Crystal record: Ca2SbTaO6 (I4/m)

Ca2SbTaO6 was derived from Ca2BiTaO6 (I4/m; itself made from SrRuO3 by substitution) by replacing Bi by Sb.

PBE: plane-wave DFT (VASP), gave the structure
PET-OMat-S: machine-learned potential, relaxed for itself

Computing times, on virtual CPUs of a shared server
Method | k-points | One run
PBE (VASP) | 7×7×7 | 2.8 min on 2 CPUs
PET-OMat-S | n/a | under 1 s on 1 CPU
One run is the wall time to compute the 10-atom cell from scratch, at fixed geometry with those k-points, plus any analysis of its bands, orbitals and charges, which differs between methods.

A machine-learned potential finds that this structure, once disturbed, distorts and gains at least 120 meV per atom.

data_Ca2SbTaO6
_symmetry_space_group_name_H-M 'I4/m'
_symmetry_Int_Tables_number 87
_cell_length_a 5.777
_cell_length_b 5.777
_cell_length_c 8.365
_cell_angle_alpha 90
_cell_angle_beta 90
_cell_angle_gamma 90
loop_
_atom_site_label
_atom_site_fract_x
_atom_site_fract_y
_atom_site_fract_z
O1 0.3143 0.1491 0
O2 0 0 0.2371
Ca1 0 0.5 0.25
Ta1 0 0 0
Sb1 0 0 0.5

Ca has 8 O at 2.50 to 2.89 Å; Ta has 6 O at 1.98 to 2.01 Å; Sb has 6 O at 2.20 to 2.29 Å.

At 0 K, PET-OMat-S finds it unstable, with imaginary vibration at the zone centre (down to 186i cm⁻¹).

Property | Method and value
Band gap (eV) | PBE gives 1.66
Formation energy (eV/atom) | PBE gives −2.462
Volume per atom (Å³) | PBE gives 13.96, PET-OMat-S gives 13.95
Harmonic-mean electron mass (m_e) | PBE gives 0.565
Harmonic-mean hole mass (m_e) | PBE gives 0.38

In PBE the gap is direct; the valence edge is mainly O p and Sb s.